Relaxed structures: TiRh4Zn2Ga

One point defect at a time was put into TiRh4Zn2Ga: Zn vacancy (site 2 of 2); Zn-on-Ga antisite. The perfect cell has 32 atoms. Its lattice was held, and the atoms relaxed.

TiRh4Zn2Ga (P4/mmm), relaxed in r2SCAN+SOC:
{"group": "P4/mmm", "cell": {"a": 4.236, "c": 6.048}, "sites": [["Ga", "1d", 0.5, 0.5, 0.5], ["Rh", "4i", 0, 0.5, 0.2535], ["Ti", "1a", 0, 0, 0], ["Zn", "1b", 0, 0, 0.5], ["Zn", "1c", 0.5, 0.5, 0]]}

A neutral Zn vacancy (site 2 of 2) in TiRh4Zn2Ga (P4/mmm), 32-atom cell, relaxed in r2SCAN:
{"group": "I4/mmm", "cell": {"a": 8.471, "c": 12.095}, "sites": [["Ga", "4d", 0, 0.5, 0.25], ["Ga", "4e", 0, 0, 0.2533], ["Rh", "16n", 0, 0.2479, 0.3748], ["Rh", "16n", 0, 0.2494, 0.1266], ["Ti", "8h", 0.2467, 0.2467, 0.5], ["Zn", "2a", 0, 0, 0], ["Zn", "4c", 0, 0.5, 0], ["Zn", "8f", 0.25, 0.25, 0.25]]}

A neutral Zn vacancy (site 2 of 2) in TiRh4Zn2Ga (P4/mmm), 32-atom cell, relaxed in PBEsol:
{"group": "I4/mmm", "cell": {"a": 8.433, "c": 12.052}, "sites": [["Ga", "4d", 0, 0.5, 0.25], ["Ga", "4e", 0, 0, 0.2531], ["Rh", "16n", 0, 0.2474, 0.3751], ["Rh", "16n", 0, 0.2494, 0.1267], ["Ti", "8h", 0.247, 0.247, 0.5], ["Zn", "2a", 0, 0, 0], ["Zn", "4c", 0, 0.5, 0], ["Zn", "8f", 0.25, 0.25, 0.25]]}

A neutral Zn vacancy (site 2 of 2) in TiRh4Zn2Ga (P4/mmm), 32-atom cell, relaxed in r2SCAN+SOC:
{"group": "I4/mmm", "cell": {"a": 8.471, "c": 12.097}, "sites": [["Ga", "4d", 0, 0.5, 0.25], ["Ga", "4e", 0, 0, 0.2467], ["Rh", "16n", 0, 0.2479, 0.1252], ["Rh", "16n", 0, 0.2494, 0.3734], ["Ti", "8h", 0.2468, 0.2468, 0], ["Zn", "2b", 0, 0, 0.5], ["Zn", "4c", 0, 0.5, 0], ["Zn", "8f", 0.25, 0.25, 0.25]]}

A neutral Zn-on-Ga antisite in TiRh4Zn2Ga (P4/mmm), 32-atom cell, relaxed in r2SCAN:
{"group": "I4/mmm", "cell": {"a": 8.471, "c": 12.095}, "sites": [["Ga", "2a", 0, 0, 0], ["Ga", "4c", 0, 0.5, 0], ["Rh", "16n", 0, 0.2493, 0.123], ["Rh", "16n", 0, 0.252, 0.3759], ["Ti", "8f", 0.25, 0.25, 0.25], ["Zn", "2b", 0, 0, 0.5], ["Zn", "4d", 0, 0.5, 0.25], ["Zn", "4e", 0, 0, 0.252], ["Zn", "8h", 0.248, 0.248, 0.5]]}

A neutral Zn-on-Ga antisite in TiRh4Zn2Ga (P4/mmm), 32-atom cell, relaxed in PBEsol:
{"group": "I4/mmm", "cell": {"a": 8.433, "c": 12.052}, "sites": [["Ga", "2a", 0, 0, 0], ["Ga", "4c", 0, 0.5, 0], ["Rh", "16n", 0, 0.2494, 0.123], ["Rh", "16n", 0, 0.2518, 0.3759], ["Ti", "8f", 0.25, 0.25, 0.25], ["Zn", "2b", 0, 0, 0.5], ["Zn", "4d", 0, 0.5, 0.25], ["Zn", "4e", 0, 0, 0.2519], ["Zn", "8h", 0.2481, 0.2481, 0.5]]}

A neutral Zn-on-Ga antisite in TiRh4Zn2Ga (P4/mmm), 32-atom cell, relaxed in r2SCAN+SOC:
{"group": "I4/mmm", "cell": {"a": 8.471, "c": 12.097}, "sites": [["Ga", "2a", 0, 0, 0], ["Ga", "4c", 0, 0.5, 0], ["Rh", "16n", 0, 0.2493, 0.123], ["Rh", "16n", 0, 0.252, 0.3759], ["Ti", "8f", 0.25, 0.25, 0.25], ["Zn", "2b", 0, 0, 0.5], ["Zn", "4d", 0, 0.5, 0.25], ["Zn", "4e", 0, 0, 0.252], ["Zn", "8h", 0.2481, 0.2481, 0.5]]}
